Ti2Si2MoC5 (P3m1)

This crystal was modelled from Ti2Si2MoC5 (P3m1; itself made from SiC by substitution) by rearranging the Ti and Mo atoms into a pattern of space group P3m1.

How was it computed?
Structure relaxed by r2SCAN in the program VASP. Also run on that structure: the hybrid HSE06 (VASP). Relaxed separately: PBEsol (Quantum ESPRESSO).

Computing times, on virtual CPUs of a shared Intel Xeon server
Method | k-points | One run
r2SCAN (VASP) | 11×11×1 | not given
r2SCAN (GPAW) | 11×11×1 | 4.6 min on 8 CPUs
PBEsol (Quantum ESPRESSO) | 11×11×1 | not given
revTPSS (VASP) | 11×11×1 | not given
HSE06 (VASP) | 10×10×1 | not given
HSE12 (VASP) | 10×10×1 | not given
One run is the wall time to compute the 20-atom cell from scratch, at fixed geometry with those k-points, plus any analysis of its bands, orbitals and charges, which differs between methods. HSE06 (VASP) takes its exact exchange from every second k-point along each axis. HSE12 (VASP) takes its exact exchange from every second k-point along each axis.

The formation energy's elemental references include diamond-cubic C. HSE06 tends to make a metal's bands too wide and its moments too large, so a GGA is often nearer to measurement. The density of states is a broadened average over interpolated bands, and can be 20% or more from the value at the Fermi level itself.

Where are the atoms?
The crystal is trigonal (P3m1). Its primitive cell in extended XYZ format, in Å:
20
Lattice="3.1934 0 0 -1.5967 2.7655 0 0 0 27.062" pbc="T T T"
C 0 0 12.703
C 0 0 26.303
C 1.597 0.922 4.528
C 1.597 0.922 18.168
C 0 1.844 2.051
C 0 1.844 15.686
C 0 0 7.4
C 0 0 21.018
C 0 1.844 10.254
C 0 1.844 23.883
Si 0 0 10.774
Si 0 0 24.436
Si 1.597 0.922 2.616
Si 1.597 0.922 16.239
Ti 0 0 5.325
Ti 0 1.844 27.016
Ti 0 1.844 8.117
Ti 0 1.844 21.791
Mo 0 0 19.046
Mo 0 1.844 13.563

What does the calculation predict?
Method | Formation energy (eV/atom) | Volume per atom (Å³) | Density of states within 0.4 eV of E_F (states/eV per atom)
r2SCAN | −0.076 | 11.95 | 0.30
HSE06 | n/a | n/a | 0.20
PBEsol | 0.056 | 11.77 | 0.32

It has no band gap in r2SCAN, and the states at the Fermi level are mainly Mo d and Ti d. It has none in HSE06 or HSE12 either.

What is known of its stability?
At 0 K, the machine-learned potential PET-MAD-S 1.6 finds no imaginary vibration in a supercell of 80 atoms. In r2SCAN another ordering, of space group P3m1, lies 14 meV/atom lower.